Relaxed structures: WMoS2Te2

A uniaxial stress strained WMoS2Te2 along [1-100]. Positive strain is tensile. Indices refer to the conventional cell of the ordered crystal (P-6m2). The atoms and the rest of the lattice relaxed, so that the only stress is the imposed one.

WMoS2Te2 (P-6m2), relaxed in rVV10 (VASP):
{"group": "P-6m2", "cell": {"a": 3.391, "c": 13.439}, "sites": [["Mo", "1b", 0, 0, 0.5], ["S", "2g", 0, 0, 0.114], ["Te", "2i", "2/3", "1/3", 0.3577], ["W", "1e", "2/3", "1/3", 0]]}

WMoS2Te2 (P-6m2), -1.5% uniaxial strain along [1-100], relaxed in rVV10 (VASP):
{"group": "Amm2", "cell": {"a": 13.474, "b": 3.403, "c": 5.785}, "sites": [["Mo", "2b", 0.5, 0, 0.3333], ["S", "4c", 0.1141, 0, 0.3347], ["Te", "4c", 0.3575, 0, 0.9984], ["W", "2a", 0, 0, 0.0004]]}

WMoS2Te2 (P-6m2), -3% uniaxial strain along [1-100], relaxed in rVV10 (VASP):
{"group": "Amm2", "cell": {"a": 13.507, "b": 3.419, "c": 5.697}, "sites": [["Mo", "2b", 0.5, 0, 0.3331], ["S", "4c", 0.1142, 0, 0.3365], ["Te", "4c", 0.3573, 0, 0.9964], ["W", "2a", 0, 0, 0.0011]]}

WMoS2Te2 (P-6m2), -4.5% uniaxial strain along [1-100], relaxed in rVV10 (VASP):
{"group": "Amm2", "cell": {"a": 13.539, "b": 3.438, "c": 5.609}, "sites": [["Mo", "2b", 0.5, 0, 0.3329], ["S", "4c", 0.1141, 0, 0.3385], ["Te", "4c", 0.357, 0, 0.9942], ["W", "2a", 0, 0, 0.0017]]}

WMoS2Te2 (P-6m2), -4.5% uniaxial strain along [1-100], other dimensions held, relaxed in rVV10 (VASP):
{"group": "Amm2", "cell": {"a": 13.435, "b": 3.391, "c": 5.609}, "sites": [["Mo", "2b", 0.5, 0, 0.3322], ["S", "4c", 0.1155, 0, 0.3381], ["Te", "4c", 0.3554, 0, 0.9947], ["W", "2a", 0, 0, 0.0021]]}
